Relaxed structures: InGaSe2

The amount of Ge in InGaSe2 was varied, by putting it in place of one Ga atom (site 4 of 4) in cells of 48 and 16 atoms. In each cell the atoms and the lattice relaxed.

InGaSe2 (P3m1), relaxed in PBE+D3(BJ) (VASP):
{"group": "P3m1", "cell": {"a": 3.896, "c": 32.816}, "sites": [["Ga", "1a", 0, 0, 0.4151], ["Ga", "1a", 0, 0, 0.8403], ["Ga", "1a", 0, 0, 0.915], ["Ga", "1c", "2/3", "1/3", 0.0794], ["In", "1a", 0, 0, 0.3352], ["In", "1c", "2/3", "1/3", 0.1594], ["In", "1c", "2/3", "1/3", 0.5853], ["In", "1c", "2/3", "1/3", 0.6702], ["Se", "1a", 0, 0, 0.0449], ["Se", "1a", 0, 0, 0.2009], ["Se", "1a", 0, 0, 0.5437], ["Se", "1a", 0, 0, 0.7118], ["Se", "1c", "2/3", "1/3", 0.2937], ["Se", "1c", "2/3", "1/3", 0.4496], ["Se", "1c", "2/3", "1/3", 0.8061], ["Se", "1c", "2/3", "1/3", 0.9492]]}

InGaSe2 (P3m1), relaxed in r2SCAN+rVV10 (VASP):
{"group": "P3m1", "cell": {"a": 3.885, "c": 33.092}, "sites": [["Ga", "1a", 0, 0, 0.4159], ["Ga", "1a", 0, 0, 0.8403], ["Ga", "1a", 0, 0, 0.9139], ["Ga", "1c", "2/3", "1/3", 0.0787], ["In", "1a", 0, 0, 0.3368], ["In", "1c", "2/3", "1/3", 0.1578], ["In", "1c", "2/3", "1/3", 0.5863], ["In", "1c", "2/3", "1/3", 0.6703], ["Se", "1a", 0, 0, 0.0451], ["Se", "1a", 0, 0, 0.1985], ["Se", "1a", 0, 0, 0.5457], ["Se", "1a", 0, 0, 0.7109], ["Se", "1c", "2/3", "1/3", 0.2962], ["Se", "1c", "2/3", "1/3", 0.4494], ["Se", "1c", "2/3", "1/3", 0.8071], ["Se", "1c", "2/3", "1/3", 0.9471]]}

Ge substituting for Ga (site 4 of 4) in InGaSe2 (P3m1), 8.33% Ge, spin-polarized, relaxed in PBE+D3(BJ) (VASP):
{"group": "P31m", "cell": {"a": 6.769, "c": 32.712}, "sites": [["Ga", "1a", 0, 0, 0.4153], ["Ga", "1a", 0, 0, 0.9157], ["Ga", "2b", "1/3", "2/3", 0.4153], ["Ga", "2b", "1/3", "2/3", 0.8413], ["Ga", "2b", "1/3", "2/3", 0.916], ["Ga", "3c", 0, 0.6665, 0.0791], ["Ge", "1a", 0, 0, 0.8364], ["In", "1a", 0, 0, 0.3351], ["In", "2b", "1/3", "2/3", 0.3351], ["In", "3c", 0, 0.6665, 0.1593], ["In", "3c", 0, 0.6671, 0.6705], ["In", "3c", 0, 0.6671, 0.5853], ["Se", "1a", 0, 0, 0.0447], ["Se", "1a", 0, 0, 0.2007], ["Se", "1a", 0, 0, 0.5437], ["Se", "1a", 0, 0, 0.7124], ["Se", "2b", "1/3", "2/3", 0.0445], ["Se", "2b", "1/3", "2/3", 0.2008], ["Se", "2b", "1/3", "2/3", 0.5439], ["Se", "2b", "1/3", "2/3", 0.7121], ["Se", "3c", 0, 0.6495, 0.805], ["Se", "3c", 0, 0.6647, 0.95], ["Se", "3c", 0, 0.6667, 0.4498], ["Se", "3c", 0, 0.6667, 0.2937]]}

Ge substituting for Ga (site 4 of 4) in InGaSe2 (P3m1), 25% Ge, spin-polarized, relaxed in PBE+D3(BJ) (VASP):
16
Lattice="3.9381 0 0 -1.9691 3.4105 0 0 0 32.5651" pbc="T T T"
Se 1.969 1.137 1.451
Ga 0 2.274 2.567
In 0 2.274 5.195
Se 1.969 1.137 6.532
Se 0 2.274 9.574
In 1.969 1.137 10.913
Ga 1.969 1.137 13.54
Se 0 2.274 14.651
Se 1.969 1.137 17.723
In 0 2.274 19.063
In 0 2.274 21.854
Se 1.969 1.137 23.205
Se 0 2.274 26.2
Ge 1.969 1.137 27.28
Ga 1.969 1.137 29.835
Se 0 2.274 30.938
